PtZn3 (Pmmn)

The starting structure is a calculated one from the Alexandria database (agm003264323).

r2SCAN: meta-GGA DFT (our DFT code), gave the structure
PBEsol: plane-wave DFT (our DFT code), relaxed for itself
MACE-MPA-0: machine-learned potential, relaxed for itself

Computing times, on virtual CPUs of a shared AMD EPYC server
Method | k-points | One run
r2SCAN (our DFT code) | 9×8×8 | 62 s on 1 CPU
r2SCAN (VASP) | 9×8×8 | not given
PBEsol (our DFT code) | 9×8×8 | 53 s on 1 CPU
r2SCAN+SOC (our DFT code) | 9×8×8 | 1.8 min on 6 CPUs
OFR2 (VASP) | 9×8×8 | not given
HSE06 (our DFT code) | 9×8×8 | 2.2 min on 8 CPUs
MACE-MPA-0 | n/a | under 1 s on 1 CPU
One run is the wall time to compute the 8-atom cell from scratch, at fixed geometry with those k-points, plus any analysis of its bands, orbitals and charges, which differs between methods.

The density of states is a broadened average over interpolated bands, and can be 20% or more from the value at the Fermi level itself.

The crystal is orthorhombic (Pmmn). Its primitive cell in fractional coordinates:
a, b, c = 4.373, 5.334, 4.811 Å; α, β, γ = 90°, 90°, 90°
Zn 0.5 0 0.1388
Zn 0 0.5 0.8612
Zn 0.5 0.2556 0.6636
Zn 0 0.2444 0.3364
Zn 0.5 0.7444 0.6636
Zn 0 0.7556 0.3364
Pt 0.5 0.5 0.1765
Pt 0 0 0.8235

At 0 K, PBEsol finds no imaginary vibration at the zone centre.

Property | r2SCAN | PBEsol | MACE-MPA-0
Formation energy (eV/atom) | −0.418 | −0.383 | −0.396
Volume per atom (Å³) | 14.03 | 13.83 | 14.41
Bulk modulus (GPa) | n/a | 144 | 124
Density of states at E_F (states/eV per atom) | 0.27 | 0.28 | n/a
Shear modulus (GPa) | n/a | 48 | 40
Debye temperature from elasticity (K) | n/a | 282 | 259
Highest phonon at Γ (cm⁻¹) | n/a | 220 | 202

It has no band gap in r2SCAN. It has none in HSE06 either.